Tetragonal BaLaTe2 from first principles

The starting structure is a calculated one from the Alexandria database (agm003184733).

Method
The geometry is from r2SCAN (our DFT code, 500 eV cutoff) under symmetry constraints. Single-point runs followed with the hybrid HSE06 (our DFT code). Values from PBEsol (our DFT code) and the machine-learned potential MACE-MPA-0 follow a separate relaxation.

Computing times, on virtual CPUs of a shared AMD EPYC server
Method | k-points | One run
r2SCAN (our DFT code) | 9×9×6 | 52 s on 1 CPU
r2SCAN (VASP) | 9×9×6 | not given
PBEsol (our DFT code) | 9×9×6 | 32 s on 1 CPU
MN15-L (VASP) | 9×9×6 | not given
LAK (VASP) | 9×9×6 | not given
HSE06 (our DFT code) | 7×7×5 | 45 s on 4 CPUs
MACE-MPA-0 | n/a | under 1 s on 1 CPU
One run is the wall time to compute the 4-atom cell from scratch, at fixed geometry with those k-points, plus any analysis of its bands, orbitals and charges, which differs between methods.

The resistivity is only the part that phonons cause in a perfect, ordered crystal, by the Boltzmann equation with harmonic phonons and no thermal expansion. In tests, half of 74 compounds measured 1.1 to 2 times r2SCAN's value, or 1.2 to 2.1 times PBEsol's, in part from their defects. A quarter measured more, carbides often several times as much, and a few about a third less than was computed. The mean over directions is the inverse of the mean conductivity, and is near a polycrystal's value. HSE06 tends to make a metal's bands too wide and its moments too large, so a GGA is often nearer to measurement. The density of states is a broadened average over interpolated bands, and can be 20% or more from the value at the Fermi level itself.

Structure
The crystal is tetragonal (P4/mmm). Its primitive cell in extended XYZ format, in Å:
4
Lattice="4.7689 0 0 0 4.7689 0 0 0 6.7413" pbc="T T T"
Te 0 0 3.371
Te 2.384 2.384 0
Ba 0 0 0
La 2.384 2.384 3.371

Stability
At 0 K, PBEsol finds no imaginary vibration in a supercell of 72 atoms.

Properties
Formation energy (eV/atom): r2SCAN gives −1.901, PBEsol gives −1.629, MACE-MPA-0 gives −1.636
Volume per atom (Å³): r2SCAN gives 38.33, PBEsol gives 36.36, MACE-MPA-0 gives 38.34
Resistivity from phonons at 300 K (mean over directions), in μΩ cm: PBEsol gives 26.6
Bulk modulus (GPa): PBEsol gives 46, MACE-MPA-0 gives 42
Density of states at E_F (states/eV per atom): r2SCAN gives 0.46, HSE06 gives 0.34, PBEsol gives 0.46
Shear modulus (GPa): PBEsol gives 23, MACE-MPA-0 gives 23

It has no band gap in r2SCAN. It has none in HSE06 either.